Relaxed structures: Co2AlSn2

Biaxial strain was applied to Co2AlSn2 in the (10-10) plane. Positive strain is tensile. The atoms and the rest of the lattice relaxed, so that the only stress is the imposed one.

Co2AlSn2 (P-3m1), relaxed in BLYP (VASP):
{"group": "P-3m1", "cell": {"a": 4.295, "c": 5.434}, "sites": [["Al", "1a", 0, 0, 0], ["Co", "2d", "1/3", "2/3", 0.1473], ["Sn", "2d", "1/3", "2/3", 0.6659]]}

Co2AlSn2 (P-3m1), -1% biaxial strain in the (10-10) plane, relaxed in r2SCAN (our DFT code):
{"group": "C2/m", "cell": {"a": 7.3, "b": 4.138, "c": 5.175, "beta": 90.09}, "sites": [["Al", "2a", 0, 0, 0], ["Co", "4i", 0.1663, 0.5, 0.1489], ["Sn", "4i", 0.1652, 0.5, 0.6622]]}

Co2AlSn2 (P-3m1), -1% biaxial strain in the (10-10) plane, relaxed in PBEsol (our DFT code):
{"group": "C2/m", "cell": {"a": 7.285, "b": 4.128, "c": 5.157, "beta": 90.09}, "sites": [["Al", "2a", 0, 0, 0], ["Co", "4i", 0.1664, 0.5, 0.1486], ["Sn", "4i", 0.1652, 0.5, 0.6615]]}

Co2AlSn2 (P-3m1), -1% biaxial strain in the (10-10) plane, relaxed in BLYP (VASP):
{"group": "C2/m", "cell": {"a": 7.51, "b": 4.252, "c": 5.38, "beta": 90.24}, "sites": [["Al", "2a", 0, 0, 0], ["Co", "4i", 0.1655, 0.5, 0.1481], ["Sn", "4i", 0.1655, 0.5, 0.6649]]}

Co2AlSn2 (P-3m1), -1% biaxial strain in the (10-10) plane, relaxed in HSE06 (our DFT code):
{"group": "C2/m", "cell": {"a": 7.25, "b": 4.106, "c": 5.16, "beta": 90.13}, "sites": [["Al", "2a", 0, 0, 0], ["Co", "4i", 0.1661, 0.5, 0.1482], ["Sn", "4i", 0.1652, 0.5, 0.6622]]}

Co2AlSn2 (P-3m1), +1% biaxial strain in the (10-10) plane, relaxed in r2SCAN (our DFT code):
{"group": "C2/m", "cell": {"a": 7.183, "b": 4.221, "c": 5.28, "beta": 90.08}, "sites": [["Al", "2a", 0, 0, 0], ["Co", "4i", 0.1669, 0.5, 0.8519], ["Sn", "4i", 0.1681, 0.5, 0.3362]]}

Co2AlSn2 (P-3m1), +1% biaxial strain in the (10-10) plane, relaxed in PBEsol (our DFT code):
{"group": "C2/m", "cell": {"a": 7.165, "b": 4.211, "c": 5.262, "beta": 90.07}, "sites": [["Al", "2a", 0, 0, 0], ["Co", "4i", 0.1668, 0.5, 0.8522], ["Sn", "4i", 0.1681, 0.5, 0.3369]]}

Co2AlSn2 (P-3m1), +1% biaxial strain in the (10-10) plane, relaxed in BLYP (VASP):
{"group": "C2/m", "cell": {"a": 7.376, "b": 4.338, "c": 5.489, "beta": 90.22}, "sites": [["Al", "2a", 0, 0, 0], ["Co", "4i", 0.1676, 0.5, 0.8535], ["Sn", "4i", 0.1678, 0.5, 0.3331]]}

Co2AlSn2 (P-3m1), +1% biaxial strain in the (10-10) plane, relaxed in HSE06 (our DFT code):
{"group": "C2/m", "cell": {"a": 7.125, "b": 4.189, "c": 5.264, "beta": 90.11}, "sites": [["Al", "2a", 0, 0, 0], ["Co", "4i", 0.1671, 0.5, 0.8527], ["Sn", "4i", 0.168, 0.5, 0.3361]]}

Co2AlSn2 (P-3m1), +2% biaxial strain in the (10-10) plane, relaxed in r2SCAN (our DFT code):
{"group": "C2/m", "cell": {"a": 7.132, "b": 4.263, "c": 5.332, "beta": 90.15}, "sites": [["Al", "2a", 0, 0, 0], ["Co", "4i", 0.1671, 0.5, 0.8523], ["Sn", "4i", 0.1695, 0.5, 0.3354]]}

Co2AlSn2 (P-3m1), +2% biaxial strain in the (10-10) plane, relaxed in PBEsol (our DFT code):
{"group": "C2/m", "cell": {"a": 7.112, "b": 4.253, "c": 5.314, "beta": 90.15}, "sites": [["Al", "2a", 0, 0, 0], ["Co", "4i", 0.1669, 0.5, 0.8527], ["Sn", "4i", 0.1696, 0.5, 0.3362]]}

Co2AlSn2 (P-3m1), +2% biaxial strain in the (10-10) plane, relaxed in BLYP (VASP):
{"group": "C2/m", "cell": {"a": 7.32, "b": 4.381, "c": 5.544, "beta": 90.4}, "sites": [["Al", "2a", 0, 0, 0], ["Co", "4i", 0.1682, 0.5, 0.8542], ["Sn", "4i", 0.169, 0.5, 0.332]]}

Co2AlSn2 (P-3m1), +2% biaxial strain in the (10-10) plane, relaxed in r2SCAN+rVV10 (VASP):
{"group": "C2/m", "cell": {"a": 7.111, "b": 4.251, "c": 5.319, "beta": 90.17}, "sites": [["Al", "2a", 0, 0, 0], ["Co", "4i", 0.167, 0.5, 0.852], ["Sn", "4i", 0.1694, 0.5, 0.3351]]}

Co2AlSn2 (P-3m1), +2% biaxial strain in the (10-10) plane, relaxed in HSE06 (our DFT code):
{"group": "C2/m", "cell": {"a": 7.072, "b": 4.23, "c": 5.316, "beta": 90.21}, "sites": [["Al", "2a", 0, 0, 0], ["Co", "4i", 0.1674, 0.5, 0.8533], ["Sn", "4i", 0.1693, 0.5, 0.3354]]}

Co2AlSn2 (P-3m1), +2% biaxial strain in the (10-10) plane, other dimensions held, relaxed in r2SCAN (our DFT code):
{"group": "C2/m", "cell": {"a": 7.239, "b": 4.263, "c": 5.332, "beta": 90.0}, "sites": [["Al", "2a", 0, 0, 0], ["Co", "4i", 0.167, 0.5, 0.1478], ["Sn", "4i", 0.1681, 0.5, 0.6649]]}

Co2AlSn2 (P-3m1), +2% biaxial strain in the (10-10) plane, other dimensions held, relaxed in PBEsol (our DFT code):
{"group": "C2/m", "cell": {"a": 7.222, "b": 4.253, "c": 5.314, "beta": 90.0}, "sites": [["Al", "2a", 0, 0, 0], ["Co", "4i", 0.1669, 0.5, 0.1474], ["Sn", "4i", 0.1682, 0.5, 0.6641]]}

Co2AlSn2 (P-3m1), +2% biaxial strain in the (10-10) plane, other dimensions held, relaxed in BLYP (VASP):
{"group": "C2/m", "cell": {"a": 7.44, "b": 4.381, "c": 5.544, "beta": 90.0}, "sites": [["Al", "2a", 0, 0, 0], ["Co", "4i", 0.1678, 0.5, 0.1456], ["Sn", "4i", 0.1677, 0.5, 0.6683]]}

Co2AlSn2 (P-3m1), +2% biaxial strain in the (10-10) plane, other dimensions held, relaxed in HSE06 (our DFT code):
{"group": "C2/m", "cell": {"a": 7.183, "b": 4.23, "c": 5.316, "beta": 90.0}, "sites": [["Al", "2a", 0, 0, 0], ["Co", "4i", 0.1672, 0.5, 0.147], ["Sn", "4i", 0.168, 0.5, 0.665]]}
